Relaxed structures: Ba3ZrTi2O9

Biaxial strain was applied to Ba3ZrTi2O9 in the (001) plane. Positive strain is tensile. The atoms and the rest of the lattice relaxed, so that the only stress is the imposed one.

Ba3ZrTi2O9 (P4/mmm), unstable to distortion according to a learned potential, relaxed in PBEsol (GPAW):
{"group": "P4/mmm", "cell": {"a": 4.063, "c": 12.1}, "sites": [["Ba", "1c", 0.5, 0.5, 0], ["Ba", "2h", 0.5, 0.5, 0.3243], ["O", "1a", 0, 0, 0], ["O", "2e", 0, 0.5, 0.5], ["O", "2g", 0, 0, 0.3238], ["O", "4i", 0, 0.5, 0.163], ["Ti", "2g", 0, 0, 0.1629], ["Zr", "1b", 0, 0, 0.5]]}

Ba3ZrTi2O9 (P4/mmm), -1% biaxial strain in the (001) plane, relaxed in PBEsol (GPAW):
{"group": "P4/mmm", "cell": {"a": 4.022, "c": 12.177}, "sites": [["Ba", "1c", 0.5, 0.5, 0], ["Ba", "2h", 0.5, 0.5, 0.3244], ["O", "1a", 0, 0, 0], ["O", "2e", 0, 0.5, 0.5], ["O", "2g", 0, 0, 0.3238], ["O", "4i", 0, 0.5, 0.1631], ["Ti", "2g", 0, 0, 0.163], ["Zr", "1b", 0, 0, 0.5]]}

Ba3ZrTi2O9 (P4/mmm), -0.5% biaxial strain in the (001) plane, relaxed in PBEsol (GPAW):
{"group": "P4/mmm", "cell": {"a": 4.043, "c": 12.138}, "sites": [["Ba", "1c", 0.5, 0.5, 0], ["Ba", "2h", 0.5, 0.5, 0.3243], ["O", "1a", 0, 0, 0], ["O", "2e", 0, 0.5, 0.5], ["O", "2g", 0, 0, 0.3238], ["O", "4i", 0, 0.5, 0.1631], ["Ti", "2g", 0, 0, 0.163], ["Zr", "1b", 0, 0, 0.5]]}

Ba3ZrTi2O9 (P4/mmm), +0.5% biaxial strain in the (001) plane, relaxed in PBEsol (GPAW):
{"group": "P4/mmm", "cell": {"a": 4.083, "c": 12.064}, "sites": [["Ba", "1c", 0.5, 0.5, 0], ["Ba", "2h", 0.5, 0.5, 0.3242], ["O", "1a", 0, 0, 0], ["O", "2e", 0, 0.5, 0.5], ["O", "2g", 0, 0, 0.3237], ["O", "4i", 0, 0.5, 0.163], ["Ti", "2g", 0, 0, 0.1629], ["Zr", "1b", 0, 0, 0.5]]}

Ba3ZrTi2O9 (P4/mmm), +1% biaxial strain in the (001) plane, relaxed in PBEsol (GPAW):
{"group": "P4/mmm", "cell": {"a": 4.104, "c": 12.029}, "sites": [["Ba", "1c", 0.5, 0.5, 0], ["Ba", "2h", 0.5, 0.5, 0.3242], ["O", "1a", 0, 0, 0], ["O", "2e", 0, 0.5, 0.5], ["O", "2g", 0, 0, 0.3237], ["O", "4i", 0, 0.5, 0.163], ["Ti", "2g", 0, 0, 0.1629], ["Zr", "1b", 0, 0, 0.5]]}

Ba3ZrTi2O9 (P4/mmm), +1% biaxial strain in the (001) plane, other dimensions held, relaxed in PBEsol (GPAW):
{"group": "P4/mmm", "cell": {"a": 4.104, "c": 12.1}, "sites": [["Ba", "1c", 0.5, 0.5, 0], ["Ba", "2h", 0.5, 0.5, 0.324], ["O", "1a", 0, 0, 0], ["O", "2e", 0, 0.5, 0.5], ["O", "2g", 0, 0, 0.3236], ["O", "4i", 0, 0.5, 0.163], ["Ti", "2g", 0, 0, 0.1629], ["Zr", "1b", 0, 0, 0.5]]}
